Relaxed structures: MgGeO3

Hydrostatic pressure was applied to MgGeO3. The atoms and the lattice relaxed at each pressure.

MgGeO3 (C2/c), at 1.5 GPa, relaxed in PBE (GPAW):
{"group": "C2/c", "cell": {"a": 9.704, "b": 9.032, "c": 5.223, "beta": 100.88}, "sites": [["Ge", "8f", 0.1998, 0.4051, 0.7896], ["Mg", "4e", 0, 0.0928, 0.75], ["Mg", "4e", 0, 0.2697, 0.25], ["O", "8f", 0.1145, 0.0903, 0.1305], ["O", "8f", 0.1169, 0.2552, 0.6162], ["O", "8f", 0.1381, 0.429, 0.0988]]}

MgGeO3 (C2/c), at 3 GPa, relaxed in PBE (GPAW):
{"group": "C2/c", "cell": {"a": 9.661, "b": 8.986, "c": 5.205, "beta": 100.67}, "sites": [["Ge", "8f", 0.1995, 0.4048, 0.7899], ["Mg", "4e", 0, 0.0922, 0.75], ["Mg", "4e", 0, 0.2698, 0.25], ["O", "8f", 0.1144, 0.0902, 0.1299], ["O", "8f", 0.1173, 0.2543, 0.6156], ["O", "8f", 0.1373, 0.4286, 0.0998]]}

MgGeO3 (C2/c), at 4.5 GPa, relaxed in PBE (GPAW):
{"group": "C2/c", "cell": {"a": 9.622, "b": 8.943, "c": 5.188, "beta": 100.5}, "sites": [["Ge", "8f", 0.1993, 0.4045, 0.79], ["Mg", "4e", 0, 0.0917, 0.75], ["Mg", "4e", 0, 0.2699, 0.25], ["O", "8f", 0.1144, 0.0901, 0.1293], ["O", "8f", 0.1177, 0.2534, 0.615], ["O", "8f", 0.1366, 0.4282, 0.1005]]}

MgGeO3 (C2/c), at 6 GPa, relaxed in PBE (GPAW):
{"group": "C2/c", "cell": {"a": 9.586, "b": 8.902, "c": 5.171, "beta": 100.34}, "sites": [["Ge", "8f", 0.1991, 0.4042, 0.7901], ["Mg", "4e", 0, 0.0912, 0.75], ["Mg", "4e", 0, 0.2699, 0.25], ["O", "8f", 0.1144, 0.0901, 0.1288], ["O", "8f", 0.1181, 0.2525, 0.6144], ["O", "8f", 0.1359, 0.4278, 0.1011]]}
